Relaxed structures: HfZrS4

Biaxial strain was applied to a sheet of HfZrS4 in its plane. Positive strain is tensile. Only the atoms relaxed in the strained cells.

A sheet of HfZrS4, +0.75% biaxial strain in its plane, relaxed in PBEsol (Quantum ESPRESSO):
6
Lattice="0 3.6498 0 -6.3179 0 0 0 0 15.9203" pbc="T T F"
S -4.224 0 6.527
S -1.041 1.825 6.528
Hf 0 0 7.96
Zr -3.159 1.825 7.96
S -2.094 0 9.394
S -5.277 1.825 9.392

A sheet of HfZrS4, +0.75% biaxial strain in its plane, relaxed in PBE (SIESTA):
6
Lattice="0 3.6962 0 -6.398 0 0 0 0 15.9203" pbc="T T F"
S -4.281 0 6.517
S -1.05 1.848 6.521
Hf 0 0 7.96
Zr -3.199 1.848 7.96
S -2.117 0 9.403
S -5.348 1.848 9.399

A sheet of HfZrS4, +1.5% biaxial strain in its plane, relaxed in PBEsol (Quantum ESPRESSO):
6
Lattice="0 3.6769 0 -6.365 0 0 0 0 15.9203" pbc="T T F"
S -4.255 0 6.54
S -1.048 1.838 6.541
Hf 0 0 7.96
Zr -3.182 1.838 7.96
S -2.11 0 9.381
S -5.317 1.838 9.379

A sheet of HfZrS4, +1.5% biaxial strain in its plane, relaxed in PBE (SIESTA):
6
Lattice="0 3.7237 0 -6.4456 0 0 0 0 15.9203" pbc="T T F"
S -4.313 0 6.53
S -1.058 1.862 6.534
Hf 0 0 7.96
Zr -3.223 1.862 7.96
S -2.132 0 9.39
S -5.388 1.862 9.387

A sheet of HfZrS4, +3% biaxial strain in its plane, relaxed in PBEsol (Quantum ESPRESSO):
6
Lattice="0 3.7313 0 -6.459 0 0 0 0 15.9203" pbc="T T F"
S -4.318 0 6.567
S -1.064 1.866 6.568
Hf 0 0 7.96
Zr -3.23 1.866 7.96
S -2.141 0 9.354
S -5.395 1.866 9.353

A sheet of HfZrS4, +3% biaxial strain in its plane, relaxed in PBE (SIESTA):
6
Lattice="0 3.7788 0 -6.5408 0 0 0 0 15.9203" pbc="T T F"
S -4.378 0 6.556
S -1.073 1.889 6.559
Hf 0 0 7.96
Zr -3.27 1.889 7.96
S -2.163 0 9.364
S -5.468 1.889 9.361
